Crystal record: TaNb2Ir3Al3 (Amm2)

TaNb2Ir3Al3 was derived from TaIrAl (P-62m) by replacing 66.7% of the Ta by Nb in an ordered pattern.

Method
Structure relaxed by r2SCAN in the program VASP. Relaxed separately: PBEsol (VASP), the machine-learned potential PET-OMAD-S and N12 (VASP).

Computing times, on virtual CPUs of a shared AMD EPYC server
Method | k-points | One run
r2SCAN (VASP) | 5×5×10 | 5 min on 2 CPUs
PBEsol (VASP) | 5×5×10 | 4.1 min on 1 CPU
N12 (VASP) | 5×5×10 | 3.5 min on 2 CPUs
LAK (VASP) | 5×5×10 | 9.8 min on 1 CPU
PET-OMAD-S | n/a | under 1 s on 1 CPU
One run is the wall time to compute the 9-atom cell from scratch, at fixed geometry with those k-points, plus any analysis of its bands, orbitals and charges, which differs between methods.

N12 is a nonseparable gradient functional of the Minnesota family, fitted to molecules and solids. The density of states is a broadened average over interpolated bands, and can be 20% or more from the value at the Fermi level itself.

Structure
Orthorhombic, Amm2 (No. 38), with a = 2.924 Å, b = 12.902 Å, c = 7.437 Å
Al 4e (1/2, 0.3550, 0.357), 2b (1/2, 0, 0.286)
Nb 4d (0, 0.1860, 0.186)
Ta 2a (0, 0, 0.629)
Ir 2a (0, 0, 0.997), 4e (1/2, 0.3349, 0.001)

Properties
Method | Formation energy (eV/atom) | Volume per atom (Å³) | Bulk modulus (GPa) | Density of states within 0.4 eV of E_F (states/eV per atom)
r2SCAN | −0.739 | 15.58 | n/a | 0.43
PBEsol | −0.661 | 15.36 | n/a | 0.46
PET-OMAD-S | −0.637 | 15.34 | 207 | n/a
N12 | −0.679 | 15.39 | n/a | 0.48

It has no band gap in r2SCAN, and the states at the Fermi level are mainly Nb d and Ir d.

Stability
At 0 K, PET-OMAD-S finds no imaginary vibration in a supercell of 36 atoms.